Relaxed structures: Hf2Cu

One point defect at a time was put into Hf2Cu: Cu vacancy; O interstitial. The perfect cell has 27 atoms. Its lattice was held, and the atoms relaxed.

Hf2Cu (I4/mmm), relaxed in LDA (VASP):
{"group": "I4/mmm", "cell": {"a": 3.109, "c": 10.85}, "sites": [["Cu", "2a", 0, 0, 0], ["Hf", "4e", 0, 0, 0.3447]]}

A neutral Cu vacancy in Hf2Cu (I4/mmm), 27-atom cell, relaxed in LDA (VASP):
{"group": "I4/mmm", "cell": {"a": 9.328, "c": 10.85}, "sites": [["Cu", "8h", 0.1666, 0.1666, 0.5], ["Cu", "8i", 0, 0.3446, 0], ["Hf", "4e", 0, 0, 0.3433], ["Hf", "16m", 0.165, 0.165, 0.1523], ["Hf", "16n", 0, 0.3315, 0.3427]]}

A neutral O interstitial in Hf2Cu (I4/mmm), 27-atom cell, relaxed in LDA (VASP):
28
Lattice="-4.6638 -4.6638 -5.4251 -4.6638 4.6638 5.4251 4.6638 4.6638 -5.4251" pbc="T T T"
Hf -3.124 0.03 -7.14
Hf -3.089 3.109 -7.086
Hf 0.011 3.109 -7.087
Cu -4.623 -1.555 -5.42
Cu -4.633 1.54 -5.355
Cu -1.537 1.529 -5.421
Cu -4.633 4.679 -5.355
Cu 1.554 4.68 -5.356
Hf -3.078 -0.015 -3.755
Hf -3.077 3.109 -3.73
Hf 0 3.109 -3.729
Hf -7.787 1.524 -1.715
Hf -4.618 1.524 -1.716
Hf -1.539 1.559 -1.662
Hf -4.618 4.694 -1.716
Hf -1.539 4.659 -1.662
Hf -1.539 7.773 -1.55
Cu -6.201 3.109 -0.316
Cu -6.201 0.026 0.004
Cu -3.119 3.109 0.005
Cu -3.11 6.202 0.069
Hf -7.742 1.57 1.67
Hf -4.663 1.569 1.671
Hf -1.539 1.57 1.696
Hf -4.663 4.649 1.671
Hf -1.539 4.648 1.696
Hf -1.539 7.773 1.703
O -6.203 3.109 1.778
